Orthorhombic V2MnGa from first principles

V2MnGa was modelled from V2FeGa (Ama2) by replacing Fe by Mn.

Method
r2SCAN: meta-GGA DFT (VASP), gave the structure
PBEsol: plane-wave DFT (VASP), relaxed for itself
RPA@r2SCAN: random-phase approximation (VASP), at the r2SCAN geometry

Computing times, on virtual CPUs of a shared Intel Xeon server
Method | k-points | One run
r2SCAN (VASP) | 9×9×9 | not given
r2SCAN (GPAW) | 9×9×9 | 4.9 min on 8 CPUs
PBEsol (VASP) | 9×9×9 | not given
TASK (VASP) | 9×9×9 | not given
RPA@r2SCAN (VASP) | n/a | not given
One run is the wall time to compute the 8-atom cell from scratch, at fixed geometry with those k-points, plus any analysis of its bands, orbitals and charges, which differs between methods. The RPA's time for a cell covers about twenty starts of its program, on the primitive cell and several k-meshes, which count as one run.

The properties listed below are for a state with no moment on Mn. The formation energy's elemental references include antiferromagnetic fcc Mn. The RPA's numerical error is about 5 meV per atom in a crystal with a clear gap and 15 in one without, or at times three times that, so it doesn't resolve smaller differences. Its formation energies count from magnetic elements whose own energies can be 0.1 to 0.2 eV per atom off. The density of states is a broadened average over interpolated bands, and can be 20% or more from the value at the Fermi level itself.

Structure
The crystal is orthorhombic (Ama2). Its primitive cell in fractional coordinates:
a, b, c = 4.643, 4.645, 4.645 Å; α, β, γ = 90.28°, 90°, 90°
V 0 0.9962 0.9962
V 0.5 0.9962 0.9962
V 0.25 0.494 0.2452
V 0.75 0.2452 0.494
Mn 0.25 0.4957 0.7524
Mn 0.75 0.7524 0.4957
Ga 0.25 0.9927 0.4981
Ga 0.75 0.4981 0.9927

Stability
At 0 K, the machine-learned potential MACE-MPA-0 finds no imaginary vibration in a supercell of 64 atoms.

Properties
Formation energy (eV/atom): r2SCAN gives −0.172, PBEsol gives −0.285, RPA@r2SCAN gives −0.282
Volume per atom (Å³): r2SCAN gives 12.52, PBEsol gives 12.31
Density of states at E_F (states/eV per atom): r2SCAN gives 0.62, PBEsol gives 0.79

It has no band gap in r2SCAN, and the states at the Fermi level are mainly V d and Mn d.